Relaxed structures: V6Ga2C

In V6Ga2C, every V atom was replaced by Ti, Mn or Nb. Each began in the structure of V6Ga2C, and the atoms and the lattice relaxed within its symmetry.

V6Ga2C (I4/mmm), relaxed in PBEsol (GPAW):
{"group": "I4/mmm", "cell": {"a": 5.738, "c": 6.895}, "sites": [["C", "2a", 0, 0, 0], ["Ga", "4d", 0, 0.5, 0.25], ["V", "4e", 0, 0, 0.2851], ["V", "8h", 0.2495, 0.2495, 0]]}

V6Ga2C (I4/mmm), relaxed in optPBE-vdW (VASP):
{"group": "I4/mmm", "cell": {"a": 5.789, "c": 6.989}, "sites": [["C", "2a", 0, 0, 0], ["Ga", "4d", 0, 0.5, 0.25], ["V", "4e", 0, 0, 0.2848], ["V", "8h", 0.2498, 0.2498, 0.5]]}

V6Ga2C (I4/mmm), relaxed in LDA (SIESTA):
{"group": "I4/mmm", "cell": {"a": 5.679, "c": 6.827}, "sites": [["C", "2a", 0, 0, 0], ["Ga", "4d", 0, 0.5, 0.25], ["V", "4e", 0, 0, 0.286], ["V", "8h", 0.2497, 0.2497, 0]]}

Ti6Ga2C (Fm-3m), spin-polarized, relaxed in PBEsol (GPAW):
{"group": "Fm-3m", "cell": {"a": 8.109}, "sites": [["C", "4a", 0, 0, 0], ["Ga", "8c", 0.25, 0.25, 0.25], ["Ti", "24e", 0, 0, 0.2556]]}

Ti6Ga2C (started in Fm-3m), spin-polarized, relaxed in optPBE-vdW (VASP):
{"group": "I4/mmm", "cell": {"a": 5.808, "c": 8.204}, "sites": [["C", "2a", 0, 0, 0], ["Ga", "4d", 0, 0.5, 0.25], ["Ti", "4e", 0, 0, 0.256], ["Ti", "8h", 0.2444, 0.2444, 0.5]]}

Mn6Ga2C (Fm-3m), spin-polarized, relaxed in optPBE-vdW (VASP):
{"group": "Fm-3m", "cell": {"a": 7.505}, "sites": [["C", "4a", 0, 0, 0], ["Ga", "8c", 0.25, 0.25, 0.25], ["Mn", "24e", 0, 0, 0.2597]]}

Mn6Ga2C (Fm-3m), spin-polarized, relaxed in r2SCAN (VASP) (doubtful):
{"group": "Fm-3m", "cell": {"a": 7.625}, "sites": [["C", "4a", 0, 0, 0], ["Ga", "8c", 0.25, 0.25, 0.25], ["Mn", "24e", 0, 0, 0.2577]]}

Nb6Ga2C (I4/mmm), relaxed in optPBE-vdW (VASP):
{"group": "I4/mmm", "cell": {"a": 6.308, "c": 7.484}, "sites": [["C", "2a", 0, 0, 0], ["Ga", "4d", 0, 0.5, 0.25], ["Nb", "4e", 0, 0, 0.2814], ["Nb", "8h", 0.246, 0.246, 0]]}

Nb6Ga2C (I4/mmm), relaxed in r2SCAN (VASP):
{"group": "I4/mmm", "cell": {"a": 6.278, "c": 7.436}, "sites": [["C", "2a", 0, 0, 0], ["Ga", "4d", 0, 0.5, 0.25], ["Nb", "4e", 0, 0, 0.2809], ["Nb", "8h", 0.2461, 0.2461, 0]]}

Nb6Ga2C (I4/mmm), relaxed in LDA (SIESTA):
{"group": "I4/mmm", "cell": {"a": 6.194, "c": 7.356}, "sites": [["C", "2a", 0, 0, 0], ["Ga", "4d", 0, 0.5, 0.25], ["Nb", "4e", 0, 0, 0.2818], ["Nb", "8h", 0.2457, 0.2457, 0]]}

Ti6Ga2C (I4/mmm), held on the lattice of V6Ga2C, relaxed in PBEsol (GPAW):
{"group": "I4/mmm", "cell": {"a": 5.738, "c": 6.896}, "sites": [["C", "2a", 0, 0, 0], ["Ga", "4d", 0, 0.5, 0.25], ["Ti", "4e", 0, 0, 0.2849], ["Ti", "8h", 0.2455, 0.2455, 0]]}

Ti6Ga2C (I4/mmm), held on the lattice of V6Ga2C, relaxed in optPBE-vdW (VASP):
{"group": "I4/mmm", "cell": {"a": 5.789, "c": 6.99}, "sites": [["C", "2a", 0, 0, 0], ["Ga", "4d", 0, 0.5, 0.25], ["Ti", "4e", 0, 0, 0.2844], ["Ti", "8h", 0.2459, 0.2459, 0]]}

Ti6Ga2C (I4/mmm), held on the lattice of V6Ga2C, relaxed in r2SCAN (VASP):
{"group": "I4/mmm", "cell": {"a": 5.752, "c": 6.942}, "sites": [["C", "2a", 0, 0, 0], ["Ga", "4d", 0, 0.5, 0.25], ["Ti", "4e", 0, 0, 0.2848], ["Ti", "8h", 0.2454, 0.2454, 0]]}
